Computed properties of CaPbZr2O6 (P4mm)

This crystal was derived from CaPbTi2O6 (P4mm; itself made from PbTiO3 by substitution) by replacing Ti by Zr.

Method
PBEsol: plane-wave DFT (VASP), gave the structure
r2SCAN: meta-GGA DFT (VASP), at the PBEsol geometry

Computing times, on virtual CPUs of a shared server
Method | k-points | One run
PBEsol (VASP) | 7×7×3 | 2 min on 1 CPU
r2SCAN (VASP) | 7×7×3 | 4.9 min on 1 CPU
One run is the wall time to compute the 10-atom cell from scratch, at fixed geometry with those k-points, plus any analysis of its bands, orbitals and charges, which differs between methods.

A machine-learned potential finds that this structure, once disturbed, distorts and gains at least 54 meV per atom. Spin-orbit coupling is left out of the properties listed below, though the crystal holds Pb.

Structure
The crystal is tetragonal (P4mm). Its primitive cell in POSCAR format:
CaPbZr2O6
1.0
4.079 0 0
0 -4.079 0
0 0 -8.5501
O Ca Zr Pb
6 1 2 1
Direct
0 0.5 0.7568
0.5 0 0.7568
0.5 0.5 0.4883
0 0.5 0.2657
0.5 0 0.2657
0.5 0.5 0.9884
0 0 0.4145
0.5 0.5 0.7172
0.5 0.5 0.2205
0 0 0.9359

Ca has 4 O at 2.40 Å; Zr has 6 O at 1.96 to 2.32 Å; Pb has 8 O at 2.55 to 2.92 Å.

Properties
Property | PBEsol | r2SCAN
Band gap (eV) | 2.86 | 3.39
Formation energy (eV/atom) | −2.929 | n/a
Volume per atom (Å³) | 14.23 | n/a
Harmonic-mean electron mass (m_e) | 0.492 | n/a

In PBEsol the gap is indirect; the valence edge is mainly O p. The machine-learned potential SevenNet-l3i5 has no result, as it relaxes the parent to another structure.